Relaxed structures: Fe

Films of Fe with (111) faces were cut to different thicknesses. Each has the bulk's composition, and bare surfaces. The in-plane lattice was held at the bulk's, and all atoms relaxed.

The (111) surface of Fe (Im-3m), 4.0 Å film, spin-polarized, relaxed in PBEsol (Quantum ESPRESSO):
5
Lattice="3.9513 0 0 -1.9756 3.4219 0 0 0 16.2188" pbc="T T F"
Fe 0 2.281 6.587
Fe 1.976 1.141 7.371
Fe 0 0 8.109
Fe 0 2.281 8.848
Fe 1.976 1.141 9.631
